Relaxed structures: Rb3PtH5

In Rb3PtH5, one Pt atom in 4 was replaced by Ga or Au. All runs used one cell of 36 atoms, in which the atoms and the lattice relaxed.

Rb3PtH5 (P4/mbm), relaxed in HSE06:
{"group": "P4/mbm", "cell": {"a": 7.806, "c": 5.983}, "sites": [["H", "2b", 0, 0, 0.5], ["H", "8k", 0.1067, 0.3933, 0.1929], ["Pt", "2d", 0, 0.5, 0], ["Rb", "2a", 0, 0, 0], ["Rb", "4h", 0.1838, 0.6838, 0.5]]}

Ga substituting for Pt in Rb3PtH5 (P4/mbm), 1 in 4, spin-polarized, relaxed in HSE06:
36
Lattice="8.0103 -0.0823 5.9232 -0.0542 8.0314 5.885 0.0649 -8.0775 5.9471" pbc="T T T"
H 0.032 -0.014 2.988
H 0.844 3.16 4.748
H 3.26 -0.903 4.771
H 4.926 0.753 4.783
H 0.065 -5.5 5.474
H 1.283 -3.191 5.866
Pt 4.056 -0.043 5.936
Rb 0.308 0.205 5.923
Rb 3.769 3.922 5.92
Pt 0.006 3.987 5.907
Rb 4.288 -3.761 5.952
H 3.188 -0.838 7.096
H 4.851 0.818 7.095
H 0.826 3.154 7.075
Rb 2.677 -6.685 8.817
H 0.051 -0.077 8.842
Rb 1.525 5.564 8.777
H 4.04 -4.084 8.89
Rb 1.587 -2.543 8.929
H 3.963 3.955 8.907
Rb 5.476 -1.535 9.003
Rb 2.547 1.403 9.07
Rb 6.389 2.288 9.088
H 7.057 -3.395 10.512
H 3.13 -0.959 10.713
H 4.831 0.684 10.716
H 7.196 4.739 10.664
Ga 7.893 -4.036 11.716
Rb 7.87 7.665 11.815
Pt 4.015 -0.167 11.863
H 3.21 -1.022 13.023
H 4.911 0.614 12.999
H 7.177 4.732 12.988
H 7.14 -3.815 13.107
Rb 6.412 2.296 14.625
Rb 5.529 -1.609 14.691

Ga substituting for Pt in Rb3PtH5 (P4/mbm), 1 in 4, spin-polarized, relaxed in PBEsol:
36
Lattice="7.862 -0.0258 5.7922 -0.0181 7.9012 5.7823 0.0206 -7.914 5.7989" pbc="T T T"
H 0.031 -0.018 2.902
H 3.159 -0.835 4.622
H 4.818 0.832 4.628
H 0.867 3.102 4.624
H 0.331 -5.389 5.672
Rb 4.206 -3.622 5.792
H 1.219 -2.929 5.773
Pt 3.982 0.006 5.786
Rb 0.382 0.215 5.787
Rb 3.719 3.789 5.784
Pt 0.015 3.915 5.785
H 3.144 -0.822 6.95
H 4.804 0.846 6.945
H 0.86 3.095 6.946
Rb 2.529 -6.499 8.56
H 3.926 -3.984 8.646
Rb 1.504 5.466 8.597
H 0.035 -0.034 8.665
H 3.905 3.92 8.721
Rb 1.525 -2.449 8.755
Rb 5.385 -1.483 8.801
Rb 2.494 1.416 8.828
Rb 6.288 2.3 8.892
H 6.901 -3.465 10.278
H 3.068 -0.945 10.432
H 4.712 0.759 10.438
H 7.033 4.71 10.414
Ga 7.771 -3.876 11.551
Pt 3.898 -0.099 11.582
Rb 7.679 7.547 11.569
H 3.088 -0.953 12.739
H 4.733 0.751 12.718
H 7.025 4.702 12.74
H 6.958 -3.576 12.891
Rb 5.4 -1.504 14.347
Rb 6.3 2.304 14.289

Ga substituting for Pt in Rb3PtH5 (P4/mbm), 1 in 4, spin-polarized, relaxed in r2SCAN:
36
Lattice="7.9143 -0.0756 5.8925 -0.0431 7.9623 5.8485 0.0609 -8.0096 5.9123" pbc="T T T"
H 0.04 -0.024 2.963
H 3.202 -0.895 4.738
H 4.874 0.757 4.749
H 0.86 3.121 4.707
H 1.254 -3.144 5.849
Rb 4.263 -3.754 5.915
Pt 4.009 -0.043 5.9
Rb 0.271 0.201 5.883
Pt 0.023 3.944 5.867
Rb 3.745 3.905 5.877
H 0.846 3.109 7.03
H 3.145 -0.842 7.059
H 4.814 0.81 7.056
Rb 1.513 5.5 8.742
Rb 2.637 -6.618 8.792
H 3.997 -4.053 8.834
H 0.055 -0.075 8.797
Rb 1.565 -2.526 8.856
Rb 5.417 -1.523 8.915
H 3.933 3.921 8.854
Rb 2.524 1.399 8.978
Rb 6.334 2.272 9.009
H 6.959 -3.374 10.451
H 3.086 -0.943 10.637
H 4.806 0.678 10.644
H 7.115 4.704 10.598
H 7.948 -5.527 11.42
Ga 7.775 -3.976 11.677
Rb 7.829 7.571 11.743
Pt 3.971 -0.156 11.788
H 3.145 -0.993 12.943
H 4.865 0.621 12.926
H 7.099 4.692 12.92
H 7.014 -3.709 13.043
Rb 5.466 -1.594 14.627
Rb 6.355 2.276 14.556

Au substituting for Pt in Rb3PtH5 (P4/mbm), 1 in 4, spin-polarized, relaxed in HSE06:
{"group": "Immm", "cell": {"a": 11.091, "b": 11.436, "c": 11.874}, "sites": [["Au", "2a", 0, 0, 0], ["H", "8k", 0.25, 0.25, 0.25], ["H", "8l", 0, 0.3968, 0.403], ["H", "8l", 0, 0.3974, 0.0978], ["H", "8m", 0.1042, 0, 0.0963], ["H", "8m", 0.1061, 0, 0.4025], ["Pt", "2b", 0, 0.5, 0.5], ["Pt", "2c", 0, 0, 0.5], ["Pt", "2d", 0, 0.5, 0], ["Rb", "8l", 0, 0.1893, 0.2581], ["Rb", "8m", 0.1849, 0.5, 0.2585], ["Rb", "8n", 0.2391, 0.271, 0]]}

Au substituting for Pt in Rb3PtH5 (P4/mbm), 1 in 4, spin-polarized, relaxed in PBEsol:
{"group": "Immm", "cell": {"a": 10.887, "b": 11.201, "c": 11.671}, "sites": [["Au", "2a", 0, 0, 0], ["H", "8k", 0.25, 0.25, 0.25], ["H", "8l", 0, 0.3942, 0.4016], ["H", "8l", 0, 0.3947, 0.0992], ["H", "8m", 0.1067, 0, 0.0981], ["H", "8m", 0.1084, 0, 0.4009], ["Pt", "2b", 0, 0.5, 0.5], ["Pt", "2c", 0, 0, 0.5], ["Pt", "2d", 0, 0.5, 0], ["Rb", "8l", 0, 0.1889, 0.2571], ["Rb", "8m", 0.1849, 0.5, 0.2571], ["Rb", "8n", 0.2437, 0.2707, 0]]}

Au substituting for Pt in Rb3PtH5 (P4/mbm), 1 in 4, spin-polarized, relaxed in r2SCAN:
{"group": "Immm", "cell": {"a": 10.978, "b": 11.298, "c": 11.815}, "sites": [["Au", "2a", 0, 0, 0], ["H", "8k", 0.25, 0.25, 0.25], ["H", "8l", 0, 0.3954, 0.4028], ["H", "8l", 0, 0.3961, 0.098], ["H", "8m", 0.1054, 0, 0.0966], ["H", "8m", 0.1072, 0, 0.4022], ["Pt", "2b", 0, 0.5, 0.5], ["Pt", "2c", 0, 0, 0.5], ["Pt", "2d", 0, 0.5, 0], ["Rb", "8l", 0, 0.1892, 0.2562], ["Rb", "8m", 0.1851, 0.5, 0.256], ["Rb", "8n", 0.244, 0.2685, 0]]}
